Relaxed structures: Zr6AlAs2

Films of Zr6AlAs2 with (10-10) faces were cut to different thicknesses. Each has the bulk's composition, and bare surfaces. Indices refer to the conventional cell of the ordered crystal (P-62m). The in-plane lattice was held at the bulk's, and all atoms relaxed.

Zr6AlAs2 (P-62m), relaxed in r2SCAN+D3(BJ):
{"group": "P-62m", "cell": {"a": 7.335, "c": 3.874}, "sites": [["Al", "1a", 0, 0, 0], ["As", "2d", "1/3", "2/3", 0.5], ["Zr", "3f", 0, 0.5892, 0], ["Zr", "3g", 0, 0.2539, 0.5]]}

The (10-10) surface of Zr6AlAs2 (P-62m), 6.3 Å film, relaxed in r2SCAN:
9
Lattice="3.9016 0 0 0 7.3679 0 0 0 18.2216" pbc="T T F"
Zr 0 5.388 6.808
As 1.951 0.021 7.105
Zr 1.951 2.731 7.347
Zr 0 0.633 9.111
Al 0 3.482 9.111
Zr 1.951 5.393 9.111
Zr 1.951 2.731 10.875
As 1.951 0.021 11.117
Zr 0 5.388 11.413

The (10-10) surface of Zr6AlAs2 (P-62m), 6.3 Å film, relaxed in PBEsol:
9
Lattice="3.8339 0 0 0 7.3191 0 0 0 18.2216" pbc="T T F"
Zr 0 5.34 6.833
As 1.917 0.024 7.123
Zr 1.917 2.714 7.328
Zr 0 0.64 9.111
Al 0 3.451 9.111
Zr 1.917 5.368 9.111
Zr 1.917 2.714 10.894
As 1.917 0.024 11.099
Zr 0 5.34 11.389

The (10-10) surface of Zr6AlAs2 (P-62m), 6.3 Å film, relaxed in r2SCAN+D3(BJ):
9
Lattice="3.8736 0 0 0 7.3347 0 0 0 18.2216" pbc="T T F"
Zr 0 5.355 6.793
As 1.937 0.021 7.106
Zr 1.937 2.725 7.323
Zr 0 0.631 9.111
Al 0 3.464 9.111
Zr 1.937 5.374 9.111
Zr 1.937 2.725 10.899
As 1.937 0.021 11.115
Zr 0 5.355 11.428

The (10-10) surface of Zr6AlAs2 (P-62m), 12.7 Å film, relaxed in r2SCAN:
18
Lattice="3.9016 0 0 0 7.3679 0 0 0 24.5604" pbc="T T F"
Zr 0 5.415 6.776
As 1.951 0.04 7.127
Zr 1.951 2.746 7.326
Al 0 3.585 9.014
Zr 0 0.648 9.131
Zr 1.951 5.477 9.136
Zr 1.951 2.738 10.705
As 1.951 7.348 11.229
Zr 0 5.159 11.715
Zr 0 1.475 12.845
As 1.951 3.664 13.331
Zr 1.951 6.422 13.855
Zr 1.951 1.793 15.424
Zr 0 4.332 15.429
Al 0 7.269 15.547
Zr 1.951 6.43 17.234
As 1.951 3.724 17.434
Zr 0 1.731 17.784

The (10-10) surface of Zr6AlAs2 (P-62m), 12.7 Å film, relaxed in PBEsol:
18
Lattice="3.8339 0 0 0 7.3191 0 0 0 24.5604" pbc="T T F"
Zr 0 5.352 6.803
As 1.917 0.035 7.159
Zr 1.917 2.719 7.327
Al 0 3.56 9.028
Zr 0 0.646 9.157
Zr 1.917 5.458 9.155
Zr 1.917 2.721 10.731
As 1.917 7.305 11.232
Zr 0 5.139 11.732
Zr 0 1.48 12.828
As 1.917 3.646 13.328
Zr 1.917 6.381 13.829
Zr 1.917 1.798 15.405
Zr 0 4.306 15.404
Al 0 7.22 15.532
Zr 1.917 6.379 17.234
As 1.917 3.695 17.401
Zr 0 1.692 17.757

The (10-10) surface of Zr6AlAs2 (P-62m), 12.7 Å film, relaxed in r2SCAN+D3(BJ):
18
Lattice="3.8736 0 0 0 7.3347 0 0 0 24.5604" pbc="T T F"
Zr 0 5.38 6.769
As 1.937 0.037 7.133
Zr 1.937 2.733 7.314
Al 0 3.568 9.014
Zr 0 0.644 9.143
Zr 1.937 5.458 9.145
Zr 1.937 2.729 10.712
As 1.937 7.316 11.232
Zr 0 5.14 11.719
Zr 0 1.473 12.841
As 1.937 3.649 13.328
Zr 1.937 6.396 13.848
Zr 1.937 1.791 15.415
Zr 0 4.312 15.417
Al 0 7.235 15.546
Zr 1.937 6.401 17.247
As 1.937 3.705 17.428
Zr 0 1.712 17.792

The (10-10) surface of Zr6AlAs2 (P-62m), 19.0 Å film, relaxed in r2SCAN:
27
Lattice="3.9016 0 0 0 7.3679 0 0 0 30.8992" pbc="T T F"
Zr 0 5.43 6.756
As 1.951 0.054 7.107
Zr 1.951 2.761 7.3
Al 0 3.598 8.988
Zr 0 0.657 9.115
Zr 1.951 5.489 9.117
Zr 1.951 2.748 10.678
As 1.951 7.361 11.214
Zr 0 5.163 11.69
Zr 0 1.494 12.824
As 1.951 3.657 13.321
Zr 1.951 6.405 13.835
Zr 1.951 1.849 15.45
Zr 0 4.319 15.45
Al 0 7.347 15.45
Zr 1.951 6.405 17.065
As 1.951 3.657 17.579
Zr 0 1.494 18.075
Zr 0 5.163 19.21
As 1.951 7.361 19.685
Zr 1.951 2.748 20.221
Zr 0 0.657 21.784
Zr 1.951 5.489 21.782
Al 0 3.598 21.911
Zr 1.951 2.761 23.599
As 1.951 0.054 23.792
Zr 0 5.43 24.143

The (10-10) surface of Zr6AlAs2 (P-62m), 19.0 Å film, relaxed in PBEsol:
27
Lattice="3.8339 0 0 0 7.3191 0 0 0 30.8992" pbc="T T F"
Zr 0 5.368 6.805
As 1.917 0.048 7.161
Zr 1.917 2.732 7.325
Al 0 3.571 9.026
Zr 0 0.654 9.162
Zr 1.917 5.467 9.155
Zr 1.917 2.727 10.724
As 1.917 7.315 11.239
Zr 0 5.14 11.724
Zr 0 1.493 12.831
As 1.917 3.638 13.336
Zr 1.917 6.359 13.829
Zr 1.917 1.855 15.45
Zr 0 4.285 15.45
Al 0 7.3 15.45
Zr 1.917 6.359 17.07
As 1.917 3.638 17.563
Zr 0 1.493 18.068
Zr 0 5.14 19.176
As 1.917 7.315 19.661
Zr 1.917 2.727 20.175
Zr 0 0.654 21.737
Zr 1.917 5.467 21.744
Al 0 3.571 21.874
Zr 1.917 2.732 23.574
As 1.917 0.048 23.738
Zr 0 5.368 24.094

The (10-10) surface of Zr6AlAs2 (P-62m), 19.0 Å film, relaxed in r2SCAN+D3(BJ):
27
Lattice="3.8736 0 0 0 7.3347 0 0 0 30.8992" pbc="T T F"
Zr 0 5.394 6.762
As 1.937 0.049 7.127
Zr 1.937 2.745 7.304
Al 0 3.58 9.003
Zr 0 0.654 9.14
Zr 1.937 5.469 9.139
Zr 1.937 2.739 10.699
As 1.937 7.33 11.229
Zr 0 5.144 11.706
Zr 0 1.491 12.833
As 1.937 3.643 13.33
Zr 1.937 6.378 13.837
Zr 1.937 1.843 15.45
Zr 0 4.3 15.45
Al 0 7.313 15.45
Zr 1.937 6.378 17.062
As 1.937 3.643 17.569
Zr 0 1.491 18.066
Zr 0 5.144 19.193
As 1.937 7.33 19.67
Zr 1.937 2.739 20.2
Zr 0 0.654 21.759
Zr 1.937 5.469 21.76
Al 0 3.58 21.896
Zr 1.937 2.745 23.595
As 1.937 0.049 23.772
Zr 0 5.394 24.137
